Relaxed structures: HfWTi2Si4

In HfWTi2Si4, every Ti atom was replaced by V, Zr, Nb or Ta. Each began in the structure of HfWTi2Si4, and the atoms and the lattice relaxed within its symmetry.

HfWTi2Si4 (Pm), relaxed in PBE (VASP):
{"group": "Pm", "cell": {"a": 5.032, "b": 3.712, "c": 6.535, "beta": 90.1}, "sites": [["Hf", "1a", 0.8701, 0, 0.1761], ["Si", "1a", 0.1492, 0, 0.5486], ["Si", "1a", 0.3605, 0, 0.0382], ["Si", "1b", 0.636, 0.5, 0.9437], ["Si", "1b", 0.857, 0.5, 0.4687], ["Ti", "1a", 0.6311, 0, 0.6758], ["Ti", "1b", 0.3744, 0.5, 0.3233], ["W", "1b", 0.1218, 0.5, 0.8254]]}

HfWV2Si4 (Pm), spin-polarized, relaxed in PBE (VASP):
{"group": "Pm", "cell": {"a": 4.876, "b": 3.916, "c": 6.116, "beta": 91.9}, "sites": [["Hf", "1a", 0.8585, 0, 0.8207], ["Si", "1a", 0.1575, 0, 0.4458], ["Si", "1a", 0.3575, 0, 0.9695], ["Si", "1b", 0.6379, 0.5, 0.0626], ["Si", "1b", 0.847, 0.5, 0.5227], ["V", "1a", 0.6416, 0, 0.3215], ["V", "1b", 0.3609, 0.5, 0.6797], ["W", "1b", 0.1392, 0.5, 0.1775]]}

HfWZr2Si4 (Pm), relaxed in PBE (VASP):
{"group": "Pm", "cell": {"a": 5.182, "b": 3.807, "c": 6.742, "beta": 91.42}, "sites": [["Hf", "1a", 0.872, 0, 0.1737], ["Si", "1a", 0.1387, 0, 0.5559], ["Si", "1a", 0.3553, 0, 0.0301], ["Si", "1b", 0.6394, 0.5, 0.9532], ["Si", "1b", 0.8684, 0.5, 0.4618], ["W", "1b", 0.1207, 0.5, 0.8272], ["Zr", "1a", 0.632, 0, 0.6768], ["Zr", "1b", 0.3736, 0.5, 0.3212]]}

HfWTa2Si4 (Pm), relaxed in PBE (VASP):
{"group": "Pm", "cell": {"a": 4.96, "b": 4.003, "c": 6.293, "beta": 90.12}, "sites": [["Hf", "1a", 0.8617, 0, 0.1777], ["Si", "1a", 0.1437, 0, 0.563], ["Si", "1a", 0.3496, 0, 0.0245], ["Si", "1b", 0.6378, 0.5, 0.9482], ["Si", "1b", 0.8663, 0.5, 0.4674], ["Ta", "1a", 0.6374, 0, 0.6756], ["Ta", "1b", 0.3678, 0.5, 0.3225], ["W", "1b", 0.1358, 0.5, 0.8212]]}

HfWZr2Si4 (Pm), held on the lattice of HfWTi2Si4, relaxed in PBE (VASP):
{"group": "Pm", "cell": {"a": 5.032, "b": 3.713, "c": 6.535, "beta": 90.1}, "sites": [["Hf", "1a", 0.8714, 0, 0.1739], ["Si", "1a", 0.137, 0, 0.5535], ["Si", "1a", 0.3573, 0, 0.0325], ["Si", "1b", 0.6404, 0.5, 0.9533], ["Si", "1b", 0.868, 0.5, 0.4615], ["W", "1b", 0.1231, 0.5, 0.826], ["Zr", "1a", 0.6282, 0, 0.6756], ["Zr", "1b", 0.3748, 0.5, 0.3236]]}
